Relaxed structures: HfZr2SiC4

Films of HfZr2SiC4 with (11-20) faces were cut to different thicknesses. Each has the bulk's composition, and bare surfaces. Indices refer to the conventional cell of the ordered crystal (P3m1). The in-plane lattice was held at the bulk's, and all atoms relaxed.

The (11-20) surface of HfZr2SiC4 (P3m1), 3.4 Å film, relaxed in HSE06 (VASP):
16
Lattice="11.3869 0 0 0 5.9819 0 0 0 14.7173" pbc="T T F"
Zr 9.282 1.262 6.416
C 5.455 0.597 6.608
C 11.305 1.58 6.59
Zr 6.592 4.703 6.776
C 8.159 2.965 6.994
Hf 1.076 3.313 6.951
Si 3.755 0.543 7.058
C 2.748 4.977 7.079
C 2.748 1.986 7.638
Si 3.755 3.534 7.659
C 8.159 5.956 7.723
Hf 1.076 0.322 7.766
Zr 6.592 1.712 7.941
C 5.455 3.588 8.109
C 11.305 4.571 8.128
Zr 9.282 4.253 8.302

The (11-20) surface of HfZr2SiC4 (P3m1), 3.4 Å film, relaxed in PBEsol (GPAW):
16
Lattice="11.3894 0 0 0 5.9504 0 0 0 14.7173" pbc="T T F"
Zr 9.274 1.218 6.409
C 5.478 0.599 6.611
C 11.288 1.573 6.599
Zr 6.616 4.668 6.756
Hf 1.072 3.32 6.922
C 8.158 2.924 6.987
Si 3.76 0.561 7.062
C 2.736 4.972 7.069
C 2.736 1.996 7.649
Si 3.76 3.536 7.656
C 8.158 5.899 7.73
Hf 1.072 0.345 7.796
Zr 6.616 1.693 7.961
C 5.478 3.574 8.106
C 11.288 4.549 8.119
Zr 9.274 4.193 8.308

The (11-20) surface of HfZr2SiC4 (P3m1), 3.4 Å film, relaxed in r2SCAN (VASP):
16
Lattice="11.4356 0 0 0 5.9936 0 0 0 14.7173" pbc="T T F"
Zr 9.32 1.254 6.404
C 5.476 0.599 6.608
C 11.351 1.584 6.594
Zr 6.624 4.712 6.766
C 8.194 2.963 6.991
Hf 1.082 3.318 6.952
Si 3.77 0.553 7.058
C 2.762 4.995 7.078
C 2.762 1.998 7.64
Si 3.77 3.55 7.659
C 8.194 5.959 7.726
Hf 1.082 0.321 7.766
Zr 6.624 1.715 7.951
C 5.476 3.596 8.109
C 11.351 4.581 8.123
Zr 9.32 4.251 8.314

The (11-20) surface of HfZr2SiC4 (P3m1), 5.2 Å film, relaxed in HSE06 (VASP):
24
Lattice="11.3869 0 0 0 5.9819 0 0 0 16.4346" pbc="T T F"
Zr 6.284 4.935 6.355
C 8.288 5.071 6.441
C 5.442 0.954 6.452
C 0.096 1.17 6.45
Zr 9.349 0.942 6.617
Hf 0.85 3.036 6.572
Si 3.768 1.058 6.989
C 2.848 2.651 7.37
Hf 0.694 0.138 8.217
Zr 6.368 1.909 8.217
C 8.476 2.058 8.217
C 0.032 4.009 8.217
C 5.625 4.021 8.217
Si 3.767 4.084 8.217
Zr 9.123 4.145 8.217
C 3.021 5.807 8.217
C 2.848 2.651 9.065
Si 3.768 1.058 9.446
Zr 9.349 0.942 9.818
Hf 0.85 3.036 9.863
C 5.442 0.954 9.982
C 0.096 1.17 9.985
C 8.288 5.071 9.993
Zr 6.284 4.935 10.079

The (11-20) surface of HfZr2SiC4 (P3m1), 5.2 Å film, relaxed in PBEsol (GPAW):
24
Lattice="11.3894 0 0 0 5.9504 0 0 0 16.4346" pbc="T T F"
C 0.072 1.165 6.448
Zr 6.291 4.891 6.363
C 5.471 0.935 6.458
C 8.301 5.044 6.455
Zr 9.34 0.956 6.596
Hf 0.841 3.045 6.566
Si 3.769 1.045 6.98
C 2.829 2.638 7.38
Hf 0.701 0.152 8.217
Zr 6.383 1.882 8.217
C 8.496 2.034 8.217
C 0.009 4.005 8.217
C 5.644 3.985 8.217
Si 3.776 4.069 8.217
Zr 9.13 4.121 8.217
C 3.01 5.771 8.217
C 2.829 2.638 9.055
Si 3.769 1.045 9.454
Zr 9.34 0.956 9.839
Hf 0.841 3.045 9.869
C 5.471 0.935 9.976
C 0.072 1.165 9.987
C 8.301 5.044 9.979
Zr 6.291 4.891 10.071

The (11-20) surface of HfZr2SiC4 (P3m1), 5.2 Å film, relaxed in r2SCAN (VASP):
24
Lattice="11.4356 0 0 0 5.9936 0 0 0 16.4346" pbc="T T F"
Zr 6.306 4.941 6.346
C 8.324 5.078 6.44
C 5.465 0.954 6.452
C 0.095 1.171 6.458
Zr 9.388 0.947 6.602
Hf 0.859 3.043 6.569
Si 3.781 1.061 6.987
C 2.863 2.666 7.361
Hf 0.704 0.127 8.217
Zr 6.393 1.919 8.217
C 8.515 2.053 8.217
C 0.031 4.016 8.217
C 5.644 4.034 8.217
Si 3.784 4.096 8.217
Zr 9.167 4.147 8.217
C 3.03 5.817 8.217
C 2.863 2.666 9.074
Si 3.781 1.061 9.448
Zr 9.388 0.947 9.833
Hf 0.859 3.043 9.866
C 5.465 0.954 9.982
C 0.095 1.171 9.976
C 8.324 5.078 9.995
Zr 6.306 4.941 10.089

The (11-20) surface of HfZr2SiC4 (P3m1), 6.9 Å film, relaxed in HSE06 (VASP):
32
Lattice="11.3869 0 0 0 5.9819 0 0 0 18.1519" pbc="T T F"
Zr 9.189 1.057 6.391
Zr 6.237 4.935 6.384
C 5.488 0.919 6.523
C 11.29 1.174 6.526
Hf 0.871 2.995 6.529
C 8.318 5.113 6.534
Si 3.778 1.076 7.064
C 2.851 2.645 7.071
C 8.537 2.024 8.147
C 5.532 3.962 8.142
Hf 0.833 0.143 8.174
Zr 6.37 1.939 8.207
C 0.115 4.097 8.151
Zr 9.276 4.078 8.151
C 3.057 5.814 8.215
Si 3.613 3.891 8.278
Si 3.613 0.9 9.874
C 3.057 2.823 9.937
Zr 6.37 4.93 9.944
C 5.532 0.971 10.01
C 0.115 1.106 10.001
Zr 9.276 1.087 10.001
Hf 0.833 3.134 9.977
C 8.537 5.015 10.005
Si 3.778 4.067 11.088
C 2.851 5.636 11.081
Hf 0.871 0.004 11.623
C 8.318 2.122 11.618
C 5.488 3.91 11.629
C 11.29 4.165 11.626
Zr 6.237 1.944 11.768
Zr 9.189 4.048 11.761

The (11-20) surface of HfZr2SiC4 (P3m1), 6.9 Å film, relaxed in PBEsol (GPAW):
32
Lattice="11.3894 0 0 0 5.9504 0 0 0 18.1519" pbc="T T F"
Zr 9.163 1.065 6.397
Zr 6.244 4.881 6.389
C 5.527 0.909 6.526
C 11.264 1.177 6.523
Hf 0.852 3.002 6.519
C 8.314 5.086 6.557
Si 3.799 1.06 7.059
C 2.841 2.622 7.062
C 5.534 3.93 8.145
Hf 0.838 0.165 8.17
Zr 6.384 1.922 8.225
C 8.541 2.018 8.16
C 0.114 4.087 8.159
Zr 9.289 4.062 8.159
C 3.062 5.772 8.225
Si 3.608 3.863 8.285
Si 3.608 0.887 9.867
C 3.062 2.796 9.926
Zr 6.384 4.897 9.927
C 5.534 0.955 10.007
C 0.114 1.112 9.993
Zr 9.289 1.087 9.993
Hf 0.838 3.14 9.982
C 8.541 4.993 9.992
Si 3.799 4.035 11.093
C 2.841 5.597 11.09
Hf 0.852 0.026 11.633
C 8.314 2.111 11.595
C 5.527 3.884 11.626
C 11.264 4.152 11.629
Zr 6.244 1.906 11.763
Zr 9.163 4.041 11.755

The (11-20) surface of HfZr2SiC4 (P3m1), 6.9 Å film, relaxed in r2SCAN (VASP):
32
Lattice="11.4356 0 0 0 5.9936 0 0 0 18.1519" pbc="T T F"
Zr 9.231 1.062 6.379
Zr 6.258 4.94 6.369
C 5.506 0.92 6.516
C 11.345 1.169 6.528
Hf 0.876 2.999 6.524
C 8.351 5.125 6.531
Si 3.789 1.083 7.051
C 2.871 2.662 7.058
C 8.572 2.027 8.145
C 5.551 3.972 8.139
Zr 9.318 4.084 8.149
Hf 0.839 0.13 8.173
Zr 6.394 1.945 8.203
C 0.119 4.094 8.152
C 3.068 5.834 8.216
Si 3.633 3.905 8.271
Si 3.633 0.908 9.881
C 3.068 2.838 9.936
Zr 6.394 4.942 9.949
C 5.551 0.976 10.013
C 0.119 1.097 9.999
Zr 9.318 1.087 10.003
Hf 0.839 3.127 9.979
C 8.572 5.023 10.007
Si 3.789 4.08 11.101
C 2.871 5.659 11.094
Hf 0.876 0.002 11.628
C 8.351 2.128 11.621
C 5.506 3.917 11.636
C 11.345 4.166 11.624
Zr 6.258 1.943 11.783
Zr 9.231 4.059 11.773

The (11-20) surface of HfZr2SiC4 (P3m1), 8.6 Å film, relaxed in HSE06 (VASP):
40
Lattice="11.3869 0 0 0 5.9819 0 0 0 19.8692" pbc="T T F"
Zr 9.2 1.065 6.341
Zr 6.214 4.934 6.356
C 5.393 0.883 6.513
C 11.295 1.159 6.475
Hf 0.864 2.993 6.528
C 8.298 5.138 6.483
Si 3.726 1.066 7.145
C 2.814 2.644 7.139
Hf 0.816 0.123 8.139
Zr 6.365 1.935 8.134
C 8.541 2.019 8.113
C 5.552 3.964 8.125
Zr 9.248 4.083 8.108
C 0.097 4.077 8.161
Si 3.63 3.891 8.35
C 3.04 5.814 8.361
Si 3.645 0.934 9.935
C 5.556 1.005 9.935
C 0.119 1.074 9.935
Zr 9.308 1.063 9.935
C 3.14 2.962 9.935
Hf 0.905 3.071 9.935
Zr 6.335 4.954 9.935
C 8.503 5.022 9.935
Si 3.63 3.891 11.519
C 3.04 5.814 11.508
Hf 0.816 0.123 11.731
Zr 6.365 1.935 11.736
C 5.552 3.964 11.744
C 0.097 4.077 11.708
C 8.541 2.019 11.756
Zr 9.248 4.083 11.761
Si 3.726 1.066 12.724
C 2.814 2.644 12.73
Hf 0.864 2.993 13.342
C 5.393 0.883 13.356
C 11.295 1.159 13.394
C 8.298 5.138 13.386
Zr 9.2 1.065 13.528
Zr 6.214 4.934 13.513

The (11-20) surface of HfZr2SiC4 (P3m1), 8.6 Å film, relaxed in PBEsol (GPAW):
40
Lattice="11.3894 0 0 0 5.9504 0 0 0 19.8692" pbc="T T F"
Zr 9.178 1.078 6.351
Zr 6.221 4.882 6.369
C 5.424 0.873 6.52
C 11.271 1.161 6.47
Hf 0.842 3.001 6.516
C 8.294 5.117 6.513
Si 3.738 1.05 7.144
C 2.797 2.622 7.136
Hf 0.82 0.142 8.133
C 8.548 2.015 8.13
C 5.558 3.934 8.138
Zr 9.258 4.071 8.122
Zr 6.38 1.915 8.151
C 0.091 4.066 8.167
Si 3.629 3.863 8.352
C 3.041 5.767 8.369
Si 3.642 0.921 9.935
C 5.56 0.989 9.935
C 0.121 1.077 9.935
Zr 9.325 1.063 9.935
C 3.149 2.918 9.935
Hf 0.913 3.069 9.935
Zr 6.35 4.919 9.935
C 8.507 5.003 9.935
Si 3.629 3.863 11.517
C 3.041 5.767 11.5
Hf 0.82 0.142 11.736
Zr 6.38 1.915 11.718
C 8.548 2.015 11.739
C 5.558 3.934 11.731
C 0.091 4.066 11.702
Zr 9.258 4.071 11.747
Si 3.738 1.05 12.725
C 2.797 2.622 12.733
C 5.424 0.873 13.349
C 11.271 1.161 13.399
Hf 0.842 3.001 13.353
C 8.294 5.117 13.356
Zr 9.178 1.078 13.518
Zr 6.221 4.882 13.5

The (11-20) surface of HfZr2SiC4 (P3m1), 8.6 Å film, relaxed in r2SCAN (VASP):
40
Lattice="11.4356 0 0 0 5.9936 0 0 0 19.8692" pbc="T T F"
Zr 9.241 1.071 6.328
Zr 6.233 4.936 6.341
C 5.41 0.884 6.504
C 11.348 1.156 6.478
Hf 0.87 2.997 6.521
C 8.328 5.151 6.478
Si 3.736 1.074 7.127
C 2.835 2.661 7.124
Hf 0.824 0.112 8.138
Zr 6.389 1.941 8.128
C 8.576 2.023 8.109
C 5.568 3.974 8.124
Zr 9.292 4.09 8.102
C 0.103 4.076 8.16
Si 3.647 3.903 8.344
C 3.053 5.833 8.357
Si 3.666 0.936 9.935
C 5.575 1.007 9.935
C 0.125 1.069 9.935
Zr 9.353 1.065 9.935
C 3.15 2.975 9.935
Hf 0.909 3.071 9.935
Zr 6.363 4.964 9.935
C 8.542 5.031 9.935
Si 3.647 3.903 11.525
C 3.053 5.833 11.512
Hf 0.824 0.112 11.731
Zr 6.389 1.941 11.742
C 5.568 3.974 11.745
C 0.103 4.076 11.71
C 8.576 2.023 11.76
Zr 9.292 4.09 11.767
Si 3.736 1.074 12.742
C 2.835 2.661 12.745
Hf 0.87 2.997 13.348
C 5.41 0.884 13.365
C 11.348 1.156 13.391
C 8.328 5.151 13.391
Zr 9.241 1.071 13.541
Zr 6.233 4.936 13.528
